Crystal record: HfV2As (Cmcm)

This crystal was derived from HfV2P (Cmcm) by replacing P by As.

How was it computed?
VASP relaxed the cell in r2SCAN, with PBE PAW potentials (V_sv, As, Hf_pv), a 500 eV cutoff, Gaussian smearing of 0.1 eV. A copy was also relaxed with PBEsol (Quantum ESPRESSO) and the machine-learned potential PET-MAD-S 1.6.

Computing times, on virtual CPUs of a shared Intel Xeon server
Method | k-points | One run
r2SCAN (VASP) | 12×12×5 | not given
PBEsol (Quantum ESPRESSO) | 12×12×5 | 4.3 min on 8 CPUs
PET-MAD-S 1.6 | n/a | under 1 s on 1 CPU
PBEsol+DMFT (w2dynamics) | 10×10×4 | not given
One run is the wall time to compute the 8-atom cell from scratch, at fixed geometry with those k-points, plus any analysis of its bands, orbitals and charges, which differs between methods. DMFT's k-points and times are for primitive cells, which can have fewer atoms, and one run covers its bands and all the iterations of its loop.

The density of states is a broadened average over interpolated bands, and can be 20% or more from the value at the Fermi level itself.

Where are the atoms?
data_HfV2As
_symmetry_space_group_name_H-M 'Cmcm'
_symmetry_Int_Tables_number 63
_cell_length_a 3.408
_cell_length_b 9.695
_cell_length_c 7.658
_cell_angle_alpha 90
_cell_angle_beta 90
_cell_angle_gamma 90
loop_
_atom_site_label
_atom_site_fract_x
_atom_site_fract_y
_atom_site_fract_z
As1 0 0.2452 0.25
V1 0 0.6516 0.05
Hf1 0 0.037 0.75

What is known of its stability?
At 0 K, PET-MAD-S 1.6 finds no imaginary vibration in a supercell of 64 atoms.

What does the calculation predict?
Formation energy (eV/atom): r2SCAN gives −0.578, PBEsol gives −0.531, PET-MAD-S 1.6 gives −0.550
Volume per atom (Å³): r2SCAN gives 15.82, PBEsol gives 15.51, PET-MAD-S 1.6 gives 15.76
Bulk modulus (GPa): PET-MAD-S 1.6 gives 151
Density of states within 0.4 eV of E_F (states/eV per atom): r2SCAN gives 0.56, PBEsol gives 0.64

It has no band gap in r2SCAN, and the states at the Fermi level are mainly V d. Dynamical mean-field theory (PBEsol+DMFT in w2dynamics; U = 4.9 eV and J = 0.64 eV on V d; a static U of 2 eV on As p) describes the paramagnet at 600 K. Such results depend on U and J, and some true Mott insulators stay metals. The paramagnet is a Fermi liquid. It has a mass enhancement of 1.3 and no large unscreened d moment.